Relaxed structures: ZrTaWC3

A uniaxial stress strained ZrTaWC3 along [1-100]. Positive strain is tensile. The atoms and the rest of the lattice relaxed, so that the only stress is the imposed one.

ZrTaWC3 (P-3m1), relaxed in PBEsol (GPAW):
{"group": "P-3m1", "cell": {"a": 3.165, "c": 15.489}, "sites": [["C", "1a", 0, 0, 0], ["C", "1b", 0, 0, 0.5], ["C", "2d", "1/3", "2/3", 0.1645], ["C", "2d", "1/3", "2/3", 0.6795], ["Ta", "2d", "1/3", "2/3", 0.917], ["W", "2c", 0, 0, 0.244], ["Zr", "2d", "1/3", "2/3", 0.4115]]}

ZrTaWC3 (P-3m1), -0.8% uniaxial strain along [1-100], relaxed in PBEsol (GPAW):
{"group": "C2/m", "cell": {"a": 5.438, "b": 3.17, "c": 15.531, "beta": 90.14}, "sites": [["C", "2a", 0, 0, 0], ["C", "2c", 0, 0, 0.5], ["C", "4i", 0.1665, 0.5, 0.8355], ["C", "4i", 0.1665, 0.5, 0.3206], ["Ta", "4i", 0.1668, 0.5, 0.0828], ["W", "4i", 0.0003, 0, 0.2442], ["Zr", "4i", 0.1668, 0.5, 0.5885]]}

ZrTaWC3 (P-3m1), -1.6% uniaxial strain along [1-100], relaxed in PBEsol (GPAW):
{"group": "C2/m", "cell": {"a": 5.394, "b": 3.175, "c": 15.574, "beta": 90.29}, "sites": [["C", "2a", 0, 0, 0], ["C", "2c", 0, 0, 0.5], ["C", "4i", 0.1664, 0.5, 0.8354], ["C", "4i", 0.1664, 0.5, 0.3207], ["Ta", "4i", 0.1669, 0.5, 0.0826], ["W", "4i", 0.0007, 0, 0.2443], ["Zr", "4i", 0.1669, 0.5, 0.5884]]}

ZrTaWC3 (P-3m1), -2.4% uniaxial strain along [1-100], relaxed in PBEsol (GPAW):
{"group": "C2/m", "cell": {"a": 5.35, "b": 3.18, "c": 15.615, "beta": 90.45}, "sites": [["C", "2a", 0, 0, 0], ["C", "2c", 0, 0, 0.5], ["C", "4i", 0.1662, 0.5, 0.8354], ["C", "4i", 0.1663, 0.5, 0.3208], ["Ta", "4i", 0.1669, 0.5, 0.0824], ["W", "4i", 0.0011, 0, 0.2444], ["Zr", "4i", 0.167, 0.5, 0.5883]]}

ZrTaWC3 (P-3m1), -2.4% uniaxial strain along [1-100], other dimensions held, relaxed in PBEsol (GPAW):
{"group": "C2/m", "cell": {"a": 5.35, "b": 3.165, "c": 15.489, "beta": 90.0}, "sites": [["C", "2a", 0, 0, 0], ["C", "2c", 0, 0, 0.5], ["C", "4i", 0.1661, 0.5, 0.321], ["C", "4i", 0.1665, 0.5, 0.8354], ["Ta", "4i", 0.1668, 0.5, 0.0826], ["W", "4i", 0.0007, 0, 0.2444], ["Zr", "4i", 0.167, 0.5, 0.5884]]}
